LaSrAlTiO6 (F-43m)

This crystal was derived from LaPbAlTiO6 (F-43m) by replacing Pb by Sn, then replacing Sn by Sr.

Structure relaxed by PBEsol in the program VASP. Also run on that structure: the hybrid HSE06 (VASP) and r2SCAN (GPAW). Relaxed separately: the machine-learned potential SevenNet-0.

Computing times, on virtual CPUs of a shared server
Method | k-points | One run
PBEsol (VASP) | 5×5×5 | not given
r2SCAN (GPAW) | 5×5×5 | 18 min on 4 CPUs
HSE06 (VASP) | 3×3×3 | not given
SevenNet-0 | n/a | under 1 s on 1 CPU
One run is the wall time to compute the 10-atom cell from scratch, at fixed geometry with those k-points, plus any analysis of its bands, orbitals and charges, which differs between methods.

A machine-learned potential finds that this structure, once disturbed, distorts and gains at least 7 meV per atom. A static permittivity above about 25 can be sensitive to the pseudopotential for Ti. Programs then differ by 10 to 40%, and two that agree can share an error.

Cubic, F-43m (No. 216), with a = 7.659 Å
O 24g (0.003, 1/4, 1/4)
Al 4c (1/4, 1/4, 1/4)
Ti 4d (1/4, 1/4, 3/4)
La 4b (0, 0, 1/2)
Sr 4a (0, 0, 0)

Ti has 6 O at 1.94 Å; Al has 6 O at 1.89 Å.

Property | Method and value
Band gap (eV) | PBEsol gives 2.86, HSE06 gives 4.49, r2SCAN gives 3.37
Formation energy (eV/atom) | PBEsol gives −3.355, SevenNet-0 gives −3.246
Volume per atom (Å³) | PBEsol gives 11.23, SevenNet-0 gives 11.64
Mean static permittivity | PBEsol gives 55.3
Bulk modulus (GPa) | PBEsol gives 195, SevenNet-0 gives 178
Mean electronic permittivity | PBEsol gives 5.23
Shear modulus (GPa) | PBEsol gives 121, SevenNet-0 gives 99
Debye temperature from elasticity (K) | PBEsol gives 669, SevenNet-0 gives 610
Highest TO phonon at Γ (cm⁻¹) | PBEsol gives 812, SevenNet-0 gives 790

In PBEsol the gap is direct; the valence edge is mainly O p; the conduction edge is mainly Ti d.

At 0 K, PBEsol finds it unstable, with imaginary vibration at the zone centre (down to 134i cm⁻¹).